CaHfAu10 (P6/mmm)

This crystal was derived from CaHfPd10 (P6/mmm; itself made from LaPt5 by substitution) by replacing Pd by Au.

Method
We optimised the atoms and lattice with plane-wave PBEsol in VASP, keeping the symmetry. For comparison we relaxed it with the machine-learned potential PET-OMat-S.

Computing times, on virtual CPUs of a shared server
Method | k-points | One run
PBEsol (VASP) | 7×7×3 | 4.1 min on 1 CPU
revTPSS (VASP) | 7×7×3 | 4.9 min on 2 CPUs
PET-OMat-S | n/a | under 1 s on 1 CPU
One run is the wall time to compute the 12-atom cell from scratch, at fixed geometry with those k-points, plus any analysis of its bands, orbitals and charges, which differs between methods.

A machine-learned potential finds that this structure, once disturbed, distorts and gains at least 169 meV per atom. The density of states is a broadened average over interpolated bands, and can be 20% or more from the value at the Fermi level itself.

Structure
The crystal is hexagonal, P6/mmm (No. 191), with a = 5.361 Å, c = 9.384 Å. Its sites are Ca 1a (0, 0, 0); Au 2c (1/3, 2/3, 0), 6i (0, 1/2, 0.250), 2d (1/3, 2/3, 1/2); Hf 1b (0, 0, 1/2).

Properties
Property | PBEsol | PET-OMat-S
Formation energy (eV/atom) | −0.160 | −0.165
Volume per atom (Å³) | 19.47 | 20.51
Density of states within 0.4 eV of E_F (states/eV per atom) | 0.47 | n/a

It has no band gap in PBEsol.

Stability
At 0 K, PET-OMat-S finds it unstable, with imaginary vibration at the zone centre (down to 48i cm⁻¹).